Relaxed structures: LuBO3

In LuBO3, every Lu atom was replaced by Sc or Ga. Each began in the structure of LuBO3, and the atoms and the lattice relaxed within its symmetry.

LuBO3 (R-3c), relaxed in vdW-DF-cx (SIESTA):
{"group": "R-3c", "cell": {"a": 4.93, "c": 16.073}, "sites": [["B", "6a", 0, 0, 0.25], ["Lu", "6b", 0, 0, 0], ["O", "18e", 0, 0.2827, 0.75]]}

ScBO3 (R-3c), relaxed in vdW-DF-cx (SIESTA):
{"group": "R-3c", "cell": {"a": 4.771, "c": 15.151}, "sites": [["B", "6a", 0, 0, 0.25], ["O", "18e", 0, 0.292, 0.75], ["Sc", "6b", 0, 0, 0]]}

GaBO3 (R-3c), relaxed in PBE (GPAW):
{"group": "R-3c", "cell": {"a": 4.643, "c": 14.481}, "sites": [["B", "6a", 0, 0, 0.25], ["Ga", "6b", 0, 0, 0], ["O", "18e", 0, 0.2984, 0.75]]}

GaBO3 (R-3c), relaxed in vdW-DF-cx (SIESTA):
{"group": "R-3c", "cell": {"a": 4.624, "c": 14.187}, "sites": [["B", "6a", 0, 0, 0.25], ["Ga", "6b", 0, 0, 0], ["O", "18e", 0, 0.3009, 0.25]]}

ScBO3 (R-3c), held on the lattice of LuBO3, relaxed in PBEsol (VASP):
{"group": "R-3c", "cell": {"a": 4.921, "c": 16.079}, "sites": [["B", "6a", 0, 0, 0.25], ["O", "18e", 0, 0.2854, 0.25], ["Sc", "6b", 0, 0, 0]]}

ScBO3 (R-3c), held on the lattice of LuBO3, relaxed in PBE (GPAW):
{"group": "R-3c", "cell": {"a": 4.955, "c": 16.37}, "sites": [["B", "6a", 0, 0, 0.25], ["O", "18e", 0, 0.2841, 0.25], ["Sc", "6b", 0, 0, 0]]}

ScBO3 (R-3c), held on the lattice of LuBO3, relaxed in vdW-DF-cx (SIESTA):
{"group": "R-3c", "cell": {"a": 4.93, "c": 16.075}, "sites": [["B", "6a", 0, 0, 0.25], ["O", "18e", 0, 0.2872, 0.25], ["Sc", "6b", 0, 0, 0]]}
